Relaxed structures: Ba2Nb5O9

Biaxial strain was applied to Ba2Nb5O9 in the (001) plane. Positive strain is tensile. The atoms and the rest of the lattice relaxed, so that the only stress is the imposed one.

Ba2Nb5O9 (P4/mmm), relaxed in r2SCAN+SOC:
{"group": "P4/mmm", "cell": {"a": 4.179, "c": 12.245}, "sites": [["Ba", "2g", 0, 0, 0.1686], ["Nb", "1c", 0.5, 0.5, 0], ["Nb", "2e", 0, 0.5, 0.5], ["Nb", "2h", 0.5, 0.5, 0.3372], ["O", "1b", 0, 0, 0.5], ["O", "2f", 0, 0.5, 0], ["O", "2h", 0.5, 0.5, 0.1606], ["O", "4i", 0, 0.5, 0.3272]]}

Ba2Nb5O9 (P4/mmm), +1% biaxial strain in the (001) plane, relaxed in r2SCAN:
{"group": "P4/mmm", "cell": {"a": 4.221, "c": 12.168}, "sites": [["Ba", "2g", 0, 0, 0.1687], ["Nb", "1c", 0.5, 0.5, 0], ["Nb", "2e", 0, 0.5, 0.5], ["Nb", "2h", 0.5, 0.5, 0.3374], ["O", "1b", 0, 0, 0.5], ["O", "2f", 0, 0.5, 0], ["O", "2h", 0.5, 0.5, 0.1608], ["O", "4i", 0, 0.5, 0.3267]]}

Ba2Nb5O9 (P4/mmm), +1% biaxial strain in the (001) plane, relaxed in PBEsol:
{"group": "P4/mmm", "cell": {"a": 4.193, "c": 12.094}, "sites": [["Ba", "2g", 0, 0, 0.1683], ["Nb", "1c", 0.5, 0.5, 0], ["Nb", "2e", 0, 0.5, 0.5], ["Nb", "2h", 0.5, 0.5, 0.3359], ["O", "1b", 0, 0, 0.5], ["O", "2f", 0, 0.5, 0], ["O", "2h", 0.5, 0.5, 0.162], ["O", "4i", 0, 0.5, 0.3267]]}

Ba2Nb5O9 (P4/mmm), +1% biaxial strain in the (001) plane, relaxed in r2SCAN+SOC:
{"group": "P4/mmm", "cell": {"a": 4.221, "c": 12.167}, "sites": [["Ba", "2g", 0, 0, 0.1687], ["Nb", "1c", 0.5, 0.5, 0], ["Nb", "2e", 0, 0.5, 0.5], ["Nb", "2h", 0.5, 0.5, 0.3374], ["O", "1b", 0, 0, 0.5], ["O", "2f", 0, 0.5, 0], ["O", "2h", 0.5, 0.5, 0.1608], ["O", "4i", 0, 0.5, 0.3267]]}

Ba2Nb5O9 (P4/mmm), +1% biaxial strain in the (001) plane, relaxed in HSE06:
{"group": "P4/mmm", "cell": {"a": 4.201, "c": 12.129}, "sites": [["Ba", "2g", 0, 0, 0.1689], ["Nb", "1c", 0.5, 0.5, 0], ["Nb", "2e", 0, 0.5, 0.5], ["Nb", "2h", 0.5, 0.5, 0.3382], ["O", "1b", 0, 0, 0.5], ["O", "2f", 0, 0.5, 0], ["O", "2h", 0.5, 0.5, 0.1598], ["O", "4i", 0, 0.5, 0.327]]}

Ba2Nb5O9 (P4/mmm), +2% biaxial strain in the (001) plane, relaxed in r2SCAN:
{"group": "P4/mmm", "cell": {"a": 4.263, "c": 12.092}, "sites": [["Ba", "2g", 0, 0, 0.1688], ["Nb", "1c", 0.5, 0.5, 0], ["Nb", "2e", 0, 0.5, 0.5], ["Nb", "2h", 0.5, 0.5, 0.3376], ["O", "1b", 0, 0, 0.5], ["O", "2f", 0, 0.5, 0], ["O", "2h", 0.5, 0.5, 0.1611], ["O", "4i", 0, 0.5, 0.3262]]}

Ba2Nb5O9 (P4/mmm), +2% biaxial strain in the (001) plane, relaxed in PBEsol:
{"group": "P4/mmm", "cell": {"a": 4.235, "c": 12.019}, "sites": [["Ba", "2g", 0, 0, 0.1685], ["Nb", "1c", 0.5, 0.5, 0], ["Nb", "2e", 0, 0.5, 0.5], ["Nb", "2h", 0.5, 0.5, 0.3363], ["O", "1b", 0, 0, 0.5], ["O", "2f", 0, 0.5, 0], ["O", "2h", 0.5, 0.5, 0.1622], ["O", "4i", 0, 0.5, 0.3262]]}

Ba2Nb5O9 (P4/mmm), +2% biaxial strain in the (001) plane, relaxed in r2SCAN+SOC:
{"group": "P4/mmm", "cell": {"a": 4.263, "c": 12.091}, "sites": [["Ba", "2g", 0, 0, 0.1688], ["Nb", "1c", 0.5, 0.5, 0], ["Nb", "2e", 0, 0.5, 0.5], ["Nb", "2h", 0.5, 0.5, 0.3376], ["O", "1b", 0, 0, 0.5], ["O", "2f", 0, 0.5, 0], ["O", "2h", 0.5, 0.5, 0.1611], ["O", "4i", 0, 0.5, 0.3262]]}

Ba2Nb5O9 (P4/mmm), +2% biaxial strain in the (001) plane, relaxed in HSE06:
{"group": "P4/mmm", "cell": {"a": 4.243, "c": 12.055}, "sites": [["Ba", "2g", 0, 0, 0.1689], ["Nb", "1c", 0.5, 0.5, 0], ["Nb", "2e", 0, 0.5, 0.5], ["Nb", "2h", 0.5, 0.5, 0.3384], ["O", "1b", 0, 0, 0.5], ["O", "2f", 0, 0.5, 0], ["O", "2h", 0.5, 0.5, 0.16], ["O", "4i", 0, 0.5, 0.3264]]}

Ba2Nb5O9 (P4/mmm), +3% biaxial strain in the (001) plane, relaxed in r2SCAN:
{"group": "P4/mmm", "cell": {"a": 4.305, "c": 12.018}, "sites": [["Ba", "2g", 0, 0, 0.169], ["Nb", "1c", 0.5, 0.5, 0], ["Nb", "2e", 0, 0.5, 0.5], ["Nb", "2h", 0.5, 0.5, 0.3379], ["O", "1b", 0, 0, 0.5], ["O", "2f", 0, 0.5, 0], ["O", "2h", 0.5, 0.5, 0.1614], ["O", "4i", 0, 0.5, 0.3258]]}

Ba2Nb5O9 (P4/mmm), +3% biaxial strain in the (001) plane, relaxed in PBEsol:
{"group": "P4/mmm", "cell": {"a": 4.276, "c": 11.946}, "sites": [["Ba", "2g", 0, 0, 0.1687], ["Nb", "1c", 0.5, 0.5, 0], ["Nb", "2e", 0, 0.5, 0.5], ["Nb", "2h", 0.5, 0.5, 0.3367], ["O", "1b", 0, 0, 0.5], ["O", "2f", 0, 0.5, 0], ["O", "2h", 0.5, 0.5, 0.1624], ["O", "4i", 0, 0.5, 0.3257]]}

Ba2Nb5O9 (P4/mmm), +3% biaxial strain in the (001) plane, relaxed in r2SCAN+SOC:
{"group": "P4/mmm", "cell": {"a": 4.305, "c": 12.018}, "sites": [["Ba", "2g", 0, 0, 0.1689], ["Nb", "1c", 0.5, 0.5, 0], ["Nb", "2e", 0, 0.5, 0.5], ["Nb", "2h", 0.5, 0.5, 0.3379], ["O", "1b", 0, 0, 0.5], ["O", "2f", 0, 0.5, 0], ["O", "2h", 0.5, 0.5, 0.1614], ["O", "4i", 0, 0.5, 0.3258]]}

Ba2Nb5O9 (P4/mmm), +3% biaxial strain in the (001) plane, relaxed in HSE06:
{"group": "P4/mmm", "cell": {"a": 4.284, "c": 11.984}, "sites": [["Ba", "2g", 0, 0, 0.1689], ["Nb", "1c", 0.5, 0.5, 0], ["Nb", "2e", 0, 0.5, 0.5], ["Nb", "2h", 0.5, 0.5, 0.3386], ["O", "1b", 0, 0, 0.5], ["O", "2f", 0, 0.5, 0], ["O", "2h", 0.5, 0.5, 0.1603], ["O", "4i", 0, 0.5, 0.3259]]}

Ba2Nb5O9 (P4/mmm), +3% biaxial strain in the (001) plane, other dimensions held, relaxed in r2SCAN:
{"group": "P4/mmm", "cell": {"a": 4.305, "c": 12.245}, "sites": [["Ba", "2g", 0, 0, 0.1691], ["Nb", "1c", 0.5, 0.5, 0], ["Nb", "2e", 0, 0.5, 0.5], ["Nb", "2h", 0.5, 0.5, 0.3381], ["O", "1b", 0, 0, 0.5], ["O", "2f", 0, 0.5, 0], ["O", "2h", 0.5, 0.5, 0.1602], ["O", "4i", 0, 0.5, 0.3279]]}

Ba2Nb5O9 (P4/mmm), +3% biaxial strain in the (001) plane, other dimensions held, relaxed in PBEsol:
{"group": "P4/mmm", "cell": {"a": 4.276, "c": 12.17}, "sites": [["Ba", "2g", 0, 0, 0.1688], ["Nb", "1c", 0.5, 0.5, 0], ["Nb", "2e", 0, 0.5, 0.5], ["Nb", "2h", 0.5, 0.5, 0.3366], ["O", "1b", 0, 0, 0.5], ["O", "2f", 0, 0.5, 0], ["O", "2h", 0.5, 0.5, 0.1615], ["O", "4i", 0, 0.5, 0.3278]]}

Ba2Nb5O9 (P4/mmm), +3% biaxial strain in the (001) plane, other dimensions held, relaxed in r2SCAN+SOC:
{"group": "P4/mmm", "cell": {"a": 4.305, "c": 12.245}, "sites": [["Ba", "2g", 0, 0, 0.1691], ["Nb", "1c", 0.5, 0.5, 0], ["Nb", "2e", 0, 0.5, 0.5], ["Nb", "2h", 0.5, 0.5, 0.3381], ["O", "1b", 0, 0, 0.5], ["O", "2f", 0, 0.5, 0], ["O", "2h", 0.5, 0.5, 0.1602], ["O", "4i", 0, 0.5, 0.3279]]}

Ba2Nb5O9 (P4/mmm), +3% biaxial strain in the (001) plane, other dimensions held, relaxed in HSE06:
{"group": "P4/mmm", "cell": {"a": 4.284, "c": 12.204}, "sites": [["Ba", "2g", 0, 0, 0.169], ["Nb", "1c", 0.5, 0.5, 0], ["Nb", "2e", 0, 0.5, 0.5], ["Nb", "2h", 0.5, 0.5, 0.3392], ["O", "1b", 0, 0, 0.5], ["O", "2f", 0, 0.5, 0], ["O", "2h", 0.5, 0.5, 0.1591], ["O", "4i", 0, 0.5, 0.3281]]}
